Relaxed structures: Sc2IrCu

In Sc2IrCu, every Cu atom was replaced by Co, Zn or Ag. Each began in the structure of Sc2IrCu, and the atoms and the lattice relaxed within its symmetry.

Sc2IrCu (Fm-3m), relaxed in LAK (VASP):
{"group": "Fm-3m", "cell": {"a": 6.525}, "sites": [["Cu", "4b", 0, 0, 0.5], ["Ir", "4a", 0, 0, 0], ["Sc", "8c", 0.25, 0.25, 0.25]]}

Sc2IrCu (Fm-3m), relaxed in SCAN+rVV10 (VASP):
{"group": "Fm-3m", "cell": {"a": 6.399}, "sites": [["Cu", "4b", 0, 0, 0.5], ["Ir", "4a", 0, 0, 0], ["Sc", "8c", 0.25, 0.25, 0.25]]}

Sc2IrCo (Fm-3m), spin-polarized, relaxed in LAK (VASP):
{"group": "Fm-3m", "cell": {"a": 6.48}, "sites": [["Co", "4b", 0, 0, 0.5], ["Ir", "4a", 0, 0, 0], ["Sc", "8c", 0.25, 0.25, 0.25]]}

Sc2IrCo (Fm-3m), spin-polarized, relaxed in SCAN+rVV10 (VASP):
{"group": "Fm-3m", "cell": {"a": 6.343}, "sites": [["Co", "4b", 0, 0, 0.5], ["Ir", "4a", 0, 0, 0], ["Sc", "8c", 0.25, 0.25, 0.25]]}

Sc2IrZn (Fm-3m), relaxed in r2SCAN (our DFT code):
{"group": "Fm-3m", "cell": {"a": 6.52}, "sites": [["Ir", "4a", 0, 0, 0], ["Sc", "8c", 0.25, 0.25, 0.25], ["Zn", "4b", 0, 0, 0.5]]}

Sc2IrZn (Fm-3m), relaxed in LDA (GPAW):
{"group": "Fm-3m", "cell": {"a": 6.401}, "sites": [["Ir", "4a", 0, 0, 0], ["Sc", "8c", 0.25, 0.25, 0.25], ["Zn", "4b", 0, 0, 0.5]]}

Sc2IrZn (Fm-3m), relaxed in LAK (VASP):
{"group": "Fm-3m", "cell": {"a": 6.598}, "sites": [["Ir", "4a", 0, 0, 0], ["Sc", "8c", 0.25, 0.25, 0.25], ["Zn", "4b", 0, 0, 0.5]]}

Sc2IrZn (Fm-3m), relaxed in SCAN+rVV10 (VASP):
{"group": "Fm-3m", "cell": {"a": 6.476}, "sites": [["Ir", "4a", 0, 0, 0], ["Sc", "8c", 0.25, 0.25, 0.25], ["Zn", "4b", 0, 0, 0.5]]}

Sc2IrAg (Fm-3m), relaxed in LAK (VASP):
{"group": "Fm-3m", "cell": {"a": 6.69}, "sites": [["Ag", "4b", 0, 0, 0.5], ["Ir", "4a", 0, 0, 0], ["Sc", "8c", 0.25, 0.25, 0.25]]}

Sc2IrAg (Fm-3m), relaxed in SCAN+rVV10 (VASP):
{"group": "Fm-3m", "cell": {"a": 6.55}, "sites": [["Ag", "4b", 0, 0, 0.5], ["Ir", "4a", 0, 0, 0], ["Sc", "8c", 0.25, 0.25, 0.25]]}

Sc2IrAg (Fm-3m), held on the lattice of Sc2IrCu, relaxed in LAK (VASP):
{"group": "Fm-3m", "cell": {"a": 6.525}, "sites": [["Ag", "4b", 0, 0, 0.5], ["Ir", "4a", 0, 0, 0], ["Sc", "8c", 0.25, 0.25, 0.25]]}

Sc2IrAg (Fm-3m), held on the lattice of Sc2IrCu, relaxed in SCAN+rVV10 (VASP):
{"group": "Fm-3m", "cell": {"a": 6.399}, "sites": [["Ag", "4b", 0, 0, 0.5], ["Ir", "4a", 0, 0, 0], ["Sc", "8c", 0.25, 0.25, 0.25]]}
